Relaxed structures: MgTi2Sn

One point defect at a time was put into MgTi2Sn: Mg vacancy; Ti-on-Sn antisite. The perfect cell has 32 atoms. Its lattice was held, and the atoms relaxed.

MgTi2Sn (P4/mmm), relaxed in r2SCAN+SOC:
{"group": "P4/mmm", "cell": {"a": 4.145, "c": 4.338}, "sites": [["Mg", "1a", 0, 0, 0], ["Sn", "1c", 0.5, 0.5, 0], ["Ti", "2e", 0, 0.5, 0.5]]}

A neutral Mg vacancy in MgTi2Sn (P4/mmm), 32-atom cell, relaxed in r2SCAN:
{"group": "I4/mmm", "cell": {"a": 11.726, "c": 8.674}, "sites": [["Mg", "2b", 0, 0, 0.5], ["Mg", "4c", 0, 0.5, 0], ["Mg", "8h", 0.2478, 0.2478, 0.5], ["Sn", "8i", 0, 0.2476, 0], ["Sn", "8j", 0, 0.2485, 0.5], ["Ti", "16k", 0.1255, 0.3745, 0.25], ["Ti", "16m", 0.1239, 0.1239, 0.2418]]}

A neutral Mg vacancy in MgTi2Sn (P4/mmm), 32-atom cell, relaxed in PBEsol:
{"group": "I4/mmm", "cell": {"a": 11.622, "c": 8.61}, "sites": [["Mg", "2b", 0, 0, 0.5], ["Mg", "4c", 0, 0.5, 0], ["Mg", "8h", 0.2479, 0.2479, 0.5], ["Sn", "8i", 0, 0.2472, 0], ["Sn", "8j", 0, 0.2484, 0.5], ["Ti", "16k", 0.1255, 0.3745, 0.25], ["Ti", "16m", 0.1235, 0.1235, 0.2417]]}

A neutral Mg vacancy in MgTi2Sn (P4/mmm), 32-atom cell, relaxed in r2SCAN+SOC:
{"group": "I4/mmm", "cell": {"a": 11.723, "c": 8.675}, "sites": [["Mg", "2b", 0, 0, 0.5], ["Mg", "4c", 0, 0.5, 0], ["Mg", "8h", 0.2478, 0.2478, 0.5], ["Sn", "8i", 0, 0.2476, 0], ["Sn", "8j", 0, 0.2485, 0.5], ["Ti", "16k", 0.1256, 0.3744, 0.25], ["Ti", "16m", 0.1239, 0.1239, 0.2418]]}

A neutral Ti-on-Sn antisite in MgTi2Sn (P4/mmm), 32-atom cell, relaxed in r2SCAN:
{"group": "I4/mmm", "cell": {"a": 11.726, "c": 8.674}, "sites": [["Mg", "8i", 0, 0.2489, 0], ["Mg", "8j", 0, 0.2479, 0.5], ["Sn", "2b", 0, 0, 0.5], ["Sn", "4c", 0, 0.5, 0], ["Sn", "8h", 0.2492, 0.2492, 0.5], ["Ti", "2a", 0, 0, 0], ["Ti", "16k", 0.124, 0.376, 0.25], ["Ti", "16m", 0.1214, 0.1214, 0.2415]]}

A neutral Ti-on-Sn antisite in MgTi2Sn (P4/mmm), 32-atom cell, relaxed in PBEsol:
{"group": "I4/mmm", "cell": {"a": 11.622, "c": 8.61}, "sites": [["Mg", "8i", 0, 0.2491, 0], ["Mg", "8j", 0, 0.2481, 0.5], ["Sn", "2b", 0, 0, 0.5], ["Sn", "4c", 0, 0.5, 0], ["Sn", "8h", 0.249, 0.249, 0.5], ["Ti", "2a", 0, 0, 0], ["Ti", "16k", 0.1242, 0.3758, 0.25], ["Ti", "16m", 0.1213, 0.1213, 0.2409]]}

A neutral Ti-on-Sn antisite in MgTi2Sn (P4/mmm), 32-atom cell, relaxed in r2SCAN+SOC:
{"group": "I4/mmm", "cell": {"a": 11.723, "c": 8.675}, "sites": [["Mg", "8i", 0, 0.2489, 0], ["Mg", "8j", 0, 0.248, 0.5], ["Sn", "2b", 0, 0, 0.5], ["Sn", "4c", 0, 0.5, 0], ["Sn", "8h", 0.2492, 0.2492, 0.5], ["Ti", "2a", 0, 0, 0], ["Ti", "16k", 0.124, 0.376, 0.25], ["Ti", "16m", 0.1214, 0.1214, 0.2415]]}
